Crystal record: In3Al2GaSb3As3 (Cm)

In3Al2GaSb3As3 was derived from InGaPAs (R3m; itself made from In2PAs by substitution) by replacing 66.7% of the Ga by Al in an ordered pattern, then replacing P by Sb.

Method
We optimised the atoms and lattice with plane-wave PBEsol in VASP, keeping the symmetry. For comparison we relaxed it with the machine-learned potential PET-MAD-S 1.6.

Computing times, on virtual CPUs of a shared server
Method | k-points | One run
PBEsol (VASP) | 5×5×5 | 2.9 min on 4 CPUs
r2SCAN+rVV10 (VASP) | 5×5×5 | 6.7 min on 8 CPUs
HSE06+D3(BJ) (VASP) | 3×3×3 | 6.8 min on 16 CPUs
PET-MAD-S 1.6 | n/a | under 1 s on 1 CPU
One run is the wall time to compute the 12-atom cell from scratch, at fixed geometry with those k-points, plus any analysis of its bands, orbitals and charges, which differs between methods.

The density of states is a broadened average over interpolated bands, and can be 20% or more from the value at the Fermi level itself.

Structure
Monoclinic, Cm (No. 8), with a = 7.461 Å, b = 12.921 Å, c = 7.535 Å, β = 109.3°
Sb 4b (0.215, 0.1668, 0.144), 2a (0.713, 0, 0.141)
Al 4b (0.339, 0.1667, 0.517)
Ga 2a (0.838, 0, 0.513)
As 4b (0.204, 0.3334, 0.611), 2a (0.203, 0, 0.611)
In 2a (0.325, 0, 0.981), 4b (0.328, 0.3331, 0.981)

Properties
Property | PBEsol | PET-MAD-S 1.6
Formation energy (eV/atom) | −0.116 | −0.274
Volume per atom (Å³) | 28.57 | 28.66
Bulk modulus (GPa) | n/a | 51
Density of states within 0.4 eV of E_F (states/eV per atom) | 0.09 | n/a

It has no band gap in PBEsol.

Stability
At 0 K, PET-MAD-S 1.6 finds no imaginary vibration at the zone centre.